Relaxed structures: Zn6S3SeTe2

In Zn6S3SeTe2, one S atom in 6 (site 1 of 3) was replaced by Cl or As. All runs used one cell of 24 atoms, in which the atoms and the lattice relaxed.

Zn6S3SeTe2 (P1), relaxed in r2SCAN:
24
Lattice="-2.3102 4.0249 6.5602 2.3105 4.0249 -6.5601 -10.4185 -2.0128 -0.0078" pbc="T T T"
Zn -7.975 2.012 -6.413
S -5.776 2.012 -5.691
Zn -5.804 2.012 -3.263
Zn -2.511 4.024 -3.181
S -3.563 2.012 -2.477
S -6.903 4.025 -2.495
Te 0 4.025 -2.426
Zn -7.142 0 -0.094
Zn -3.363 2.012 -0.138
Zn -7.142 4.025 -0.094
Zn -3.363 6.037 -0.138
Zn -10.285 2.012 0.147
Te -4.69 0 0.781
Se -1.084 2.013 0.807
Te -4.689 4.024 0.781
Se -1.084 6.038 0.807
S -8.086 2.012 0.869
Zn -11.4 0 3.22
Zn -11.4 4.025 3.22
Zn -8.114 2.012 3.297
Zn -4.821 4.024 3.379
S -5.873 2.012 4.083
S -9.214 4.025 4.066
Te -2.311 4.025 4.134

Zn6S3SeTe2 (P1), relaxed in PBEsol:
24
Lattice="-2.2971 3.9958 6.5157 2.2975 3.9958 -6.5156 -10.3519 -1.9985 -0.005" pbc="T T T"
Zn -7.915 1.998 -6.366
S -5.729 1.998 -5.647
Zn -5.769 1.998 -3.238
Zn -2.497 3.995 -3.156
S -3.542 1.997 -2.46
S -6.859 3.996 -2.474
Te -0.003 3.996 -2.409
Zn -7.098 0 -0.093
Zn -3.34 1.997 -0.139
Zn -7.098 3.995 -0.093
Zn -3.339 5.993 -0.139
Zn -10.212 1.998 0.15
Te -4.66 -0.001 0.778
Se -1.077 1.998 0.798
Te -4.66 3.995 0.778
Se -1.077 5.994 0.798
S -8.027 1.998 0.868
Zn -11.328 0 3.199
Zn -11.328 3.995 3.199
Zn -8.067 1.998 3.278
Zn -4.795 3.995 3.36
S -9.157 3.996 4.041
S -5.839 1.997 4.056
Te -2.301 3.996 4.106

Cl substituting for S (site 1 of 3) in Zn6S3SeTe2 (P1), 1 in 6, relaxed in r2SCAN:
24
Lattice="-2.3472 4.0918 6.6308 2.3502 4.097 -6.6328 -10.4405 -2.0513 0.0461" pbc="T T T"
Zn -7.985 2.026 -6.421
S -5.777 2.064 -5.702
Zn -5.694 1.833 -3.345
Zn -2.507 4.101 -3.19
S -3.524 2.046 -2.494
Cl -6.894 4.116 -2.534
Te 0.037 4.073 -2.44
Zn -3.394 2.031 -0.144
Zn -3.399 6.156 -0.139
Zn -7.16 -0.006 -0.046
Zn -10.331 2.054 0.211
Zn -7.214 4.091 0.231
Te -4.69 0.003 0.82
Se -1.085 2.044 0.796
Te -4.677 4.093 0.791
Se -1.098 6.138 0.812
S -8.124 2.026 0.937
Zn -1.16 2.04 3.201
Zn -8.049 2.234 3.298
Zn -11.436 4.087 3.287
Zn -4.837 4.099 3.422
S -5.87 2.058 4.141
S -9.252 4.085 4.161
Te -2.306 4.108 4.19

Cl substituting for S (site 1 of 3) in Zn6S3SeTe2 (P1), 1 in 6, relaxed in PBEsol:
24
Lattice="-2.3305 4.0618 6.5807 2.3343 4.0649 -6.5813 -10.3767 -2.0366 0.0425" pbc="T T T"
Zn -7.932 2.01 -6.373
S -5.734 2.047 -5.666
Zn -5.665 1.825 -3.318
Zn -2.493 4.069 -3.163
S -3.503 2.031 -2.474
Cl -6.856 4.081 -2.496
Te 0.029 4.038 -2.419
Zn -3.368 2.016 -0.142
Zn -3.376 6.109 -0.139
Zn -7.113 -0.007 -0.049
Zn -10.262 2.038 0.209
Zn -7.161 4.059 0.193
Te -4.661 0.004 0.814
Se -1.077 2.029 0.791
Te -4.645 4.061 0.79
Se -1.093 6.092 0.802
S -8.066 2.01 0.922
Zn -1.149 2.024 3.185
Zn -8.005 2.212 3.272
Zn -11.366 4.055 3.257
Zn -4.813 4.068 3.4
S -5.835 2.042 4.108
S -9.199 4.054 4.129
Te -2.299 4.08 4.159

As substituting for S (site 1 of 3) in Zn6S3SeTe2 (P1), 1 in 6, relaxed in r2SCAN:
24
Lattice="-2.396 3.9402 6.6375 2.3981 3.9416 -6.6375 -10.6135 -1.9731 0.0616" pbc="T T T"
Zn -8.042 1.977 -6.413
S -5.851 1.97 -5.693
Zn -5.899 1.99 -3.257
Zn -2.562 3.932 -3.188
S -3.615 1.946 -2.483
Te -0.032 3.935 -2.451
As -7.039 3.941 -2.448
Zn -3.421 1.978 -0.165
Zn -7.318 3.94 -0.065
Zn -3.391 5.903 -0.128
Zn -7.301 0 -0.049
Zn -10.44 1.961 0.218
Te -4.811 -0.001 0.831
Se -1.155 1.969 0.779
Se -1.106 5.914 0.833
S -8.249 1.97 0.947
Te -4.802 3.941 0.851
Zn -11.592 -0.017 3.265
Zn -11.559 3.944 3.322
Zn -8.284 1.947 3.393
Zn -4.893 3.944 3.456
S -5.983 1.99 4.181
S -9.416 3.942 4.186
Te -2.387 3.945 4.197

As substituting for S (site 1 of 3) in Zn6S3SeTe2 (P1), 1 in 6, relaxed in PBEsol:
24
Lattice="-2.3838 3.9051 6.597 2.3861 3.9065 -6.597 -10.554 -1.9558 0.0633" pbc="T T T"
Zn -7.987 1.958 -6.37
S -5.811 1.953 -5.649
Zn -5.865 1.967 -3.238
Zn -2.549 3.896 -3.166
S -3.602 1.926 -2.474
As -7.003 3.906 -2.428
Te -0.037 3.903 -2.434
Zn -3.404 1.962 -0.173
Zn -7.279 3.905 -0.055
Zn -3.369 5.848 -0.13
Zn -7.257 -0.001 -0.048
Zn -10.372 1.945 0.219
Te -4.785 -0.001 0.83
Se -1.153 1.953 0.763
Te -4.782 3.905 0.849
Se -1.102 5.861 0.827
S -8.195 1.953 0.951
Zn -11.532 -0.019 3.234
Zn -11.495 3.91 3.305
Zn -8.235 1.935 3.373
Zn -4.86 3.908 3.439
S -5.955 1.973 4.155
S -9.364 3.907 4.167
Te -2.374 3.908 4.174
